Relaxed structures: Ca2MgN6C6O6

In Ca2MgN6C6O6, a fraction x of the Ca atoms was replaced by Sr. Every composition used one cell of 21 atoms with 2 of these sites, and the atoms and the lattice relaxed.

Ca2MgN6C6O6 (R-3), relaxed in r2SCAN (our DFT code):
{"group": "R-3", "cell": {"a": 6.663, "c": 16.445}, "sites": [["C", "18f", 0.0525, 0.8343, 0.5859], ["Ca", "6c", 0, 0, 0.2052], ["Mg", "3a", 0, 0, 0], ["N", "18f", 0.0546, 0.8269, 0.4134], ["O", "18f", 0.0003, 0.7634, 0.9155]]}

Ca2MgN6C6O6 (R-3), relaxed in optB88-vdW (VASP):
{"group": "R-3", "cell": {"a": 6.68, "c": 16.314}, "sites": [["C", "18f", 0.0519, 0.2185, 0.5863], ["Ca", "6c", 0, 0, 0.2055], ["Mg", "3a", 0, 0, 0], ["N", "18f", 0.0539, 0.228, 0.4128], ["O", "18f", 0.0035, 0.2386, 0.9151]]}

Ca2MgN6C6O6 (R-3), relaxed in vdW-DF2 (VASP):
{"group": "R-3", "cell": {"a": 6.769, "c": 16.807}, "sites": [["C", "18f", 0.053, 0.2172, 0.5864], ["Ca", "6c", 0, 0, 0.2038], ["Mg", "3a", 0, 0, 0], ["N", "18f", 0.055, 0.2265, 0.4132], ["O", "18f", 0.0012, 0.7642, 0.0841]]}

Ca2MgN6C6O6 (R-3), relaxed in r2SCAN+D3(BJ)-ATM (our DFT code):
{"group": "R-3", "cell": {"a": 6.645, "c": 16.318}, "sites": [["C", "18f", 0.0521, 0.2185, 0.5861], ["Ca", "6c", 0, 0, 0.2059], ["Mg", "3a", 0, 0, 0], ["N", "18f", 0.0541, 0.2279, 0.4131], ["O", "18f", 0.0018, 0.238, 0.9154]]}

Ca2MgN6C6O6 (R-3), relaxed in HISS (our DFT code):
{"group": "R-3", "cell": {"a": 6.636, "c": 16.511}, "sites": [["C", "18f", 0.053, 0.2177, 0.5857], ["Ca", "6c", 0, 0, 0.2041], ["Mg", "3a", 0, 0, 0], ["N", "18f", 0.0549, 0.2262, 0.4137], ["O", "18f", 0.0025, 0.7643, 0.0844]]}

SrCaMgN6C6O6 (R3), relaxed in PBEsol (our DFT code):
{"group": "R3", "cell": {"a": 6.723, "c": 16.473}, "sites": [["C", "9b", 0.0505, 0.8337, 0.5866], ["C", "9b", 0.1709, 0.4488, 0.0804], ["Ca", "3a", 0, 0, 0.2045], ["Mg", "3a", 0, 0, 0.9994], ["N", "9b", 0.0572, 0.8308, 0.4128], ["N", "9b", 0.1599, 0.4409, 0.2538], ["O", "9b", 0.0014, 0.7601, 0.9173], ["O", "9b", 0.0066, 0.2369, 0.0845], ["Sr", "3a", 0, 0, 0.7899]]}

SrCaMgN6C6O6 (R3), relaxed in optB88-vdW (VASP):
{"group": "R3", "cell": {"a": 6.755, "c": 16.44}, "sites": [["C", "9b", 0.0554, 0.2175, 0.5869], ["C", "9b", 0.1668, 0.7164, 0.0796], ["Ca", "3a", 0, 0, 0.795], ["Mg", "3a", 0, 0, 0.0005], ["N", "9b", 0.0516, 0.2253, 0.4124], ["N", "9b", 0.1643, 0.7237, 0.2544], ["O", "9b", 0.0933, 0.6692, 0.7489], ["O", "9b", 0.1033, 0.4301, 0.5824], ["Sr", "3a", 0, 0, 0.2106]]}

SrCaMgN6C6O6 (R3), relaxed in vdW-DF2 (VASP):
{"group": "R3", "cell": {"a": 6.844, "c": 16.898}, "sites": [["C", "9b", 0.0566, 0.2162, 0.5872], ["C", "9b", 0.1695, 0.718, 0.0792], ["Ca", "3a", 0, 0, 0.7963], ["Mg", "3a", 0, 0, 0.0005], ["N", "9b", 0.0532, 0.2241, 0.4123], ["N", "9b", 0.167, 0.725, 0.2545], ["O", "9b", 0.0028, 0.7611, 0.0816], ["O", "9b", 0.106, 0.4281, 0.5831], ["Sr", "3a", 0, 0, 0.2097]]}

SrCaMgN6C6O6 (R3), relaxed in r2SCAN+D3(BJ)-ATM (our DFT code):
{"group": "R3", "cell": {"a": 6.717, "c": 16.44}, "sites": [["C", "9b", 0.0553, 0.2174, 0.5868], ["C", "9b", 0.1673, 0.717, 0.0797], ["Ca", "3a", 0, 0, 0.7944], ["Mg", "3a", 0, 0, 0.0004], ["N", "9b", 0.0522, 0.2255, 0.4126], ["N", "9b", 0.1643, 0.7236, 0.2543], ["O", "9b", 0.0925, 0.6671, 0.7488], ["O", "9b", 0.1033, 0.4289, 0.5827], ["Sr", "3a", 0, 0, 0.2106]]}

SrCaMgN6C6O6 (R3), relaxed in HSE06 (our DFT code):
{"group": "R3", "cell": {"a": 6.738, "c": 16.743}, "sites": [["C", "9b", 0.0521, 0.8363, 0.5869], ["C", "9b", 0.1733, 0.4499, 0.0803], ["Ca", "3a", 0, 0, 0.2037], ["Mg", "3a", 0, 0, 0.9993], ["N", "9b", 0.0584, 0.8335, 0.413], ["N", "9b", 0.1629, 0.4422, 0.2539], ["O", "9b", 0.0119, 0.2393, 0.0838], ["O", "9b", 0.0958, 0.6713, 0.5846], ["Sr", "3a", 0, 0, 0.7896]]}

SrCaMgN6C6O6 (R3), relaxed in HISS (our DFT code):
{"group": "R3", "cell": {"a": 6.706, "c": 16.602}, "sites": [["C", "9b", 0.0515, 0.8358, 0.5867], ["C", "9b", 0.1727, 0.4501, 0.0804], ["Ca", "3a", 0, 0, 0.204], ["Mg", "3a", 0, 0, 0.9994], ["N", "9b", 0.0576, 0.8332, 0.413], ["N", "9b", 0.1627, 0.4429, 0.2537], ["O", "9b", 0.0112, 0.2397, 0.0838], ["O", "9b", 0.0947, 0.6706, 0.5846], ["Sr", "3a", 0, 0, 0.7898]]}

Sr2MgN6C6O6 (R-3), relaxed in r2SCAN (our DFT code):
{"group": "R-3", "cell": {"a": 6.796, "c": 16.716}, "sites": [["C", "18f", 0.0542, 0.2155, 0.5874], ["Mg", "3a", 0, 0, 0], ["N", "18f", 0.0558, 0.2239, 0.4122], ["O", "18f", 0.0099, 0.7677, 0.0814], ["Sr", "6c", 0, 0, 0.2101]]}

Sr2MgN6C6O6 (R-3), relaxed in vdW-DF2 (VASP):
{"group": "R-3", "cell": {"a": 6.91, "c": 17.045}, "sites": [["C", "18f", 0.0551, 0.8406, 0.588], ["Mg", "3a", 0, 0, 0], ["N", "18f", 0.0566, 0.8339, 0.4117], ["O", "18f", 0.0121, 0.2427, 0.0811], ["Sr", "6c", 0, 0, 0.2097]]}

Sr2MgN6C6O6 (R-3), relaxed in r2SCAN+D3(BJ)-ATM (our DFT code):
{"group": "R-3", "cell": {"a": 6.786, "c": 16.535}, "sites": [["C", "18f", 0.0539, 0.2157, 0.5877], ["Mg", "3a", 0, 0, 0], ["N", "18f", 0.0554, 0.2239, 0.4117], ["O", "18f", 0.009, 0.767, 0.0815], ["Sr", "6c", 0, 0, 0.2118]]}

Sr2MgN6C6O6 (R-3), relaxed in HISS (our DFT code):
{"group": "R-3", "cell": {"a": 6.766, "c": 16.713}, "sites": [["C", "18f", 0.0546, 0.215, 0.5874], ["Mg", "3a", 0, 0, 0], ["N", "18f", 0.0561, 0.2224, 0.4122], ["O", "18f", 0.0123, 0.7686, 0.0814], ["Sr", "6c", 0, 0, 0.2106]]}
